Relaxed structures: La2FeAlO6

In La2FeAlO6, every Fe atom was replaced by Sc or Ru. Each began in the structure of La2FeAlO6, and the atoms and the lattice relaxed within its symmetry.

La2RuAlO6 (P4/mmm), unstable to distortion according to a learned potential, relaxed in PBE (VASP) (doubtful):
{"group": "P4/mmm", "cell": {"a": 5.542, "c": 3.839}, "sites": [["Al", "1a", 0, 0, 0], ["La", "2e", 0, 0.5, 0.5], ["O", "1b", 0, 0, 0.5], ["O", "1d", 0.5, 0.5, 0.5], ["O", "4j", 0.2403, 0.2403, 0], ["Ru", "1c", 0.5, 0.5, 0]]}

La2ScAlO6 (P4/mmm), held on the lattice of La2FeAlO6, relaxed in PBE (VASP):
{"group": "P4/mmm", "cell": {"a": 5.413, "c": 3.811}, "sites": [["Al", "1a", 0, 0, 0], ["La", "2e", 0, 0.5, 0.5], ["O", "1b", 0, 0, 0.5], ["O", "1d", 0.5, 0.5, 0.5], ["O", "4j", 0.2385, 0.2385, 0], ["Sc", "1c", 0.5, 0.5, 0]]}
